Relaxed structures: Nb

In pure Nb, a fraction x of the Nb atoms was replaced by W. Every composition used one cell of 8 atoms, and the atoms and the lattice relaxed.

Nb7W (Im-3m), relaxed in PBEsol:
{"group": "Im-3m", "cell": {"a": 6.504}, "sites": [["Nb", "6b", 0, 0, 0.5], ["Nb", "8c", 0.25, 0.25, 0.25], ["W", "2a", 0, 0, 0]]}
